Relaxed structures: Ta2WMoSe8

In Ta2WMoSe8, one Se atom in 32 (site 2 of 4) was replaced by P, Cl or Sb. All runs used one cell of 48 atoms, in which the atoms and the lattice relaxed.

Ta2WMoSe8 (P-6m2), relaxed in rVV10:
{"group": "P-6m2", "cell": {"a": 3.427, "c": 26.155}, "sites": [["Mo", "1b", 0, 0, 0.5], ["Se", "2g", 0, 0, 0.1847], ["Se", "2g", 0, 0, 0.3159], ["Se", "2i", "2/3", "1/3", 0.0638], ["Se", "2i", "2/3", "1/3", 0.4365], ["Ta", "2i", "2/3", "1/3", 0.2503], ["W", "1a", 0, 0, 0]]}

Ta2WMoSe8 (P-6m2), relaxed in HSE06+D3(BJ):
{"group": "P-6m2", "cell": {"a": 3.313, "c": 24.914}, "sites": [["Mo", "1b", 0, 0, 0.5], ["Se", "2g", 0, 0, 0.1825], ["Se", "2g", 0, 0, 0.3181], ["Se", "2h", "1/3", "2/3", 0.0658], ["Se", "2h", "1/3", "2/3", 0.4347], ["Ta", "2h", "1/3", "2/3", 0.2503], ["W", "1a", 0, 0, 0]]}

P substituting for Se (site 2 of 4) in Ta2WMoSe8 (P-6m2), 1 in 32, relaxed in r2SCAN+D3(BJ):
{"group": "P3m1", "cell": {"a": 6.756, "c": 25.815}, "sites": [["Mo", "1b", "1/3", "2/3", 0.4992], ["Mo", "3d", 0.3334, 0.1667, 0.4992], ["P", "1a", 0, 0, 0.0582], ["Se", "1a", 0, 0, 0.4362], ["Se", "1a", 0, 0, 0.5623], ["Se", "1a", 0, 0, 0.937], ["Se", "1b", "1/3", "2/3", 0.1863], ["Se", "1b", "1/3", "2/3", 0.3116], ["Se", "1b", "1/3", "2/3", 0.6853], ["Se", "1b", "1/3", "2/3", 0.8154], ["Se", "3d", 0.0002, 0.5001, 0.4361], ["Se", "3d", 0.0019, 0.5009, 0.939], ["Se", "3d", 0.3294, 0.1647, 0.1832], ["Se", "3d", 0.3314, 0.1657, 0.315], ["Se", "3d", 0.3332, 0.1666, 0.6852], ["Se", "3d", 0.3333, 0.1666, 0.8156], ["Se", "3d", 0.5, 0, 0.5624], ["Se", "3d", 0.5001, 0.0003, 0.065], ["Ta", "1a", 0, 0, 0.2496], ["Ta", "1a", 0, 0, 0.7504], ["Ta", "3d", 0.5003, 0.0006, 0.7504], ["Ta", "3d", 0.507, 0.014, 0.2489], ["W", "1b", "1/3", "2/3", 0.0023], ["W", "3d", 0.3284, 0.1642, 0.0022]]}

P substituting for Se (site 2 of 4) in Ta2WMoSe8 (P-6m2), 1 in 32, relaxed in rVV10:
{"group": "P3m1", "cell": {"a": 6.857, "c": 26.051}, "sites": [["Mo", "1b", "1/3", "2/3", 0.4992], ["Mo", "3d", 0.3334, 0.1667, 0.4992], ["P", "1a", 0, 0, 0.0587], ["Se", "1a", 0, 0, 0.4355], ["Se", "1a", 0, 0, 0.5631], ["Se", "1a", 0, 0, 0.9358], ["Se", "1b", "1/3", "2/3", 0.1839], ["Se", "1b", "1/3", "2/3", 0.3145], ["Se", "1b", "1/3", "2/3", 0.6844], ["Se", "1b", "1/3", "2/3", 0.8162], ["Se", "3d", 0.0001, 0.5, 0.4355], ["Se", "3d", 0.0017, 0.5008, 0.9381], ["Se", "3d", 0.3315, 0.1658, 0.1833], ["Se", "3d", 0.3333, 0.1667, 0.6844], ["Se", "3d", 0.3334, 0.1667, 0.3153], ["Se", "3d", 0.3334, 0.1667, 0.8162], ["Se", "3d", 0.5, 0, 0.5631], ["Se", "3d", 0.5003, 0.0006, 0.0655], ["Ta", "1a", 0, 0, 0.2498], ["Ta", "1a", 0, 0, 0.7504], ["Ta", "3d", 0.0002, 0.5001, 0.7503], ["Ta", "3d", 0.5015, 0.003, 0.2492], ["W", "1b", "1/3", "2/3", 0.0021], ["W", "3d", 0.3272, 0.1636, 0.0021]]}

Cl substituting for Se (site 2 of 4) in Ta2WMoSe8 (P-6m2), 1 in 32, relaxed in r2SCAN+D3(BJ):
{"group": "P3m1", "cell": {"a": 6.743, "c": 25.713}, "sites": [["Cl", "1a", 0, 0, 0.0609], ["Mo", "1b", "1/3", "2/3", 0.4999], ["Mo", "3d", 0.3333, 0.1667, 0.4999], ["Se", "1a", 0, 0, 0.4365], ["Se", "1a", 0, 0, 0.5634], ["Se", "1a", 0, 0, 0.9374], ["Se", "1b", "1/3", "2/3", 0.1834], ["Se", "1b", "1/3", "2/3", 0.3137], ["Se", "1b", "1/3", "2/3", 0.6856], ["Se", "1b", "1/3", "2/3", 0.8168], ["Se", "3d", 0, 0.5, 0.4365], ["Se", "3d", 0.001, 0.5005, 0.0646], ["Se", "3d", 0.3328, 0.1664, 0.183], ["Se", "3d", 0.3332, 0.1666, 0.314], ["Se", "3d", 0.3334, 0.1667, 0.8165], ["Se", "3d", 0.3336, 0.1668, 0.6858], ["Se", "3d", 0.5, 0, 0.5634], ["Se", "3d", 0.5015, 0.003, 0.9366], ["Ta", "1a", 0, 0, 0.2489], ["Ta", "1a", 0, 0, 0.7509], ["Ta", "3d", 0.0007, 0.5004, 0.751], ["Ta", "3d", 0.5007, 0.0014, 0.2488], ["W", "1b", "1/3", "2/3", 0.0003], ["W", "3d", 0.336, 0.168, 0.0007]]}

Cl substituting for Se (site 2 of 4) in Ta2WMoSe8 (P-6m2), 1 in 32, relaxed in rVV10:
{"group": "P3m1", "cell": {"a": 6.846, "c": 25.971}, "sites": [["Cl", "1a", 0, 0, 0.0615], ["Mo", "1b", "1/3", "2/3", 0.4999], ["Mo", "3d", 0.3333, 0.1667, 0.4999], ["Se", "1a", 0, 0, 0.4359], ["Se", "1a", 0, 0, 0.564], ["Se", "1a", 0, 0, 0.9366], ["Se", "1b", "1/3", "2/3", 0.1827], ["Se", "1b", "1/3", "2/3", 0.3144], ["Se", "1b", "1/3", "2/3", 0.6852], ["Se", "1b", "1/3", "2/3", 0.8174], ["Se", "3d", 0, 0.5, 0.564], ["Se", "3d", 0, 0.5, 0.4359], ["Se", "3d", 0.0009, 0.5004, 0.0653], ["Se", "3d", 0.3329, 0.1665, 0.1824], ["Se", "3d", 0.3333, 0.1666, 0.8172], ["Se", "3d", 0.3333, 0.1667, 0.3146], ["Se", "3d", 0.3335, 0.1667, 0.6852], ["Se", "3d", 0.5016, 0.0032, 0.9358], ["Ta", "1a", 0, 0, 0.2488], ["Ta", "1a", 0, 0, 0.7509], ["Ta", "3d", 0.0003, 0.5001, 0.751], ["Ta", "3d", 0.5004, 0.0007, 0.2488], ["W", "1b", "1/3", "2/3", 0.0003], ["W", "3d", 0.336, 0.168, 0.0007]]}

Sb substituting for Se (site 2 of 4) in Ta2WMoSe8 (P-6m2), 1 in 32, relaxed in r2SCAN+D3(BJ):
{"group": "P3m1", "cell": {"a": 6.763, "c": 25.954}, "sites": [["Mo", "1b", "1/3", "2/3", 0.5], ["Mo", "3d", 0.3333, 0.1667, 0.5], ["Sb", "1a", 0, 0, 0.0725], ["Se", "1a", 0, 0, 0.4374], ["Se", "1a", 0, 0, 0.5628], ["Se", "1a", 0, 0, 0.9365], ["Se", "1b", "1/3", "2/3", 0.1869], ["Se", "1b", "1/3", "2/3", 0.3154], ["Se", "1b", "1/3", "2/3", 0.6844], ["Se", "1b", "1/3", "2/3", 0.8143], ["Se", "3d", 0, 0.5, 0.4373], ["Se", "3d", 0.0018, 0.5009, 0.9354], ["Se", "3d", 0.3317, 0.1659, 0.1864], ["Se", "3d", 0.3331, 0.1665, 0.3163], ["Se", "3d", 0.3335, 0.1668, 0.6846], ["Se", "3d", 0.3335, 0.1668, 0.8141], ["Se", "3d", 0.5, 0, 0.5628], ["Se", "3d", 0.5001, 0.0001, 0.0612], ["Ta", "1a", 0, 0, 0.2515], ["Ta", "1a", 0, 0, 0.7494], ["Ta", "3d", 0.0012, 0.5006, 0.7494], ["Ta", "3d", 0.5016, 0.0031, 0.2511], ["W", "1b", "1/3", "2/3", 0.9986], ["W", "3d", 0.3343, 0.1672, 0.9983]]}

Sb substituting for Se (site 2 of 4) in Ta2WMoSe8 (P-6m2), 1 in 32, relaxed in rVV10:
{"group": "P3m1", "cell": {"a": 6.867, "c": 26.201}, "sites": [["Mo", "1b", "1/3", "2/3", 0.5002], ["Mo", "3d", 0.3333, 0.1667, 0.5002], ["Sb", "1a", 0, 0, 0.0735], ["Se", "1a", 0, 0, 0.4369], ["Se", "1a", 0, 0, 0.5636], ["Se", "1a", 0, 0, 0.9352], ["Se", "1b", "1/3", "2/3", 0.1859], ["Se", "1b", "1/3", "2/3", 0.317], ["Se", "1b", "1/3", "2/3", 0.6837], ["Se", "1b", "1/3", "2/3", 0.8146], ["Se", "3d", 0.0015, 0.5008, 0.9344], ["Se", "3d", 0.3327, 0.1663, 0.1863], ["Se", "3d", 0.3334, 0.1667, 0.6838], ["Se", "3d", 0.3334, 0.1667, 0.8146], ["Se", "3d", 0.3336, 0.1668, 0.3171], ["Se", "3d", 0.5, 0, 0.5635], ["Se", "3d", 0.5, 0, 0.4368], ["Se", "3d", 0.5001, 0.0002, 0.0615], ["Ta", "1a", 0, 0, 0.2518], ["Ta", "1a", 0, 0, 0.7492], ["Ta", "3d", 0.0002, 0.5001, 0.7492], ["Ta", "3d", 0.0003, 0.5002, 0.2514], ["W", "1b", "1/3", "2/3", 0.9983], ["W", "3d", 0.333, 0.1665, 0.9979]]}

Sb substituting for Se (site 2 of 4) in Ta2WMoSe8 (P-6m2), 1 in 32, relaxed in HSE06+D3(BJ):
{"group": "P3m1", "cell": {"a": 6.639, "c": 24.886}, "sites": [["Mo", "1b", "1/3", "2/3", 0.4995], ["Mo", "3d", 0.3334, 0.1667, 0.4995], ["Sb", "1a", 0, 0, 0.0754], ["Se", "1a", 0, 0, 0.4344], ["Se", "1a", 0, 0, 0.5648], ["Se", "1a", 0, 0, 0.9344], ["Se", "1b", "1/3", "2/3", 0.1856], ["Se", "1b", "1/3", "2/3", 0.3154], ["Se", "1b", "1/3", "2/3", 0.6802], ["Se", "1b", "1/3", "2/3", 0.8189], ["Se", "3d", 0.0004, 0.5002, 0.4343], ["Se", "3d", 0.0019, 0.5009, 0.9332], ["Se", "3d", 0.3272, 0.1636, 0.1823], ["Se", "3d", 0.3314, 0.1657, 0.3197], ["Se", "3d", 0.3346, 0.1673, 0.6823], ["Se", "3d", 0.3349, 0.1674, 0.8169], ["Se", "3d", 0.5001, 0.0001, 0.0648], ["Se", "3d", 0.5002, 0.0003, 0.5648], ["Ta", "1a", 0, 0, 0.2516], ["Ta", "1a", 0, 0, 0.7496], ["Ta", "3d", 0.0082, 0.5041, 0.7497], ["Ta", "3d", 0.5075, 0.0151, 0.2505], ["W", "1b", "1/3", "2/3", 0.9993], ["W", "3d", 0.3356, 0.1678, 0.999]]}
